Monoclinic Mg8Cu5AuGe2 from first principles

This crystal was derived from Mg4Ag3Ge (R-3m) by replacing Ag by Au, then replacing 83.3% of the Au by Cu in an ordered pattern.

VASP relaxed the cell in r2SCAN, with PBE PAW potentials (Mg, Cu, Ge_d, Au), a 500 eV cutoff, Gaussian smearing of 0.1 eV. A copy was also relaxed with the machine-learned potential PET-OMat-S.

Computing times, on virtual CPUs of a shared Intel Xeon server
Method | k-points | One run
r2SCAN (VASP) | 10×6×10 | 12 min on 16 CPUs
PET-OMat-S | n/a | under 1 s on 1 CPU
One run is the wall time to compute the 16-atom cell from scratch, at fixed geometry with those k-points, plus any analysis of its bands, orbitals and charges, which differs between methods.

The density of states is a broadened average over interpolated bands, and can be 20% or more from the value at the Fermi level itself. The k-mesh alone changes the proportions of a cell here by 0.8%, so axial ratios and single lattice constants are uncertain by about that much. The k-mesh alone can make changes of about 3% in the density of states, so its trend here is hardly resolved.

data_Mg8Cu5AuGe2
_symmetry_space_group_name_H-M 'C2/m'
_symmetry_Int_Tables_number 12
_cell_length_a 15.06
_cell_length_b 4.486
_cell_length_c 7.794
_cell_angle_alpha 90
_cell_angle_beta 99.78
_cell_angle_gamma 90
loop_
_atom_site_label
_atom_site_fract_x
_atom_site_fract_y
_atom_site_fract_z
Mg1 0.1817 0 0.062
Mg2 0.3149 0 0.4389
Mg3 0.0612 0 0.6916
Mg4 0.5591 0 0.1827
Ge1 0.75 0 0.2477
Cu1 0 0 0
Au1 0 0.5 0.5
Cu2 0.3788 0 0.1223
Cu3 0.118 0 0.3703

Method | Formation energy (eV/atom) | Volume per atom (Å³) | Density of states within 0.4 eV of E_F (states/eV per atom)
r2SCAN | −0.145 | 16.22 | 0.27
PET-OMat-S | −0.162 | 16.66 | n/a

It has no band gap in r2SCAN.

At 0 K, PET-OMat-S finds a vibration that is very soft or unstable. Its r2SCAN energy of mixing from Mg4Au3Ge and Mg4Cu3Ge in the R-3m structure is −7 meV/atom.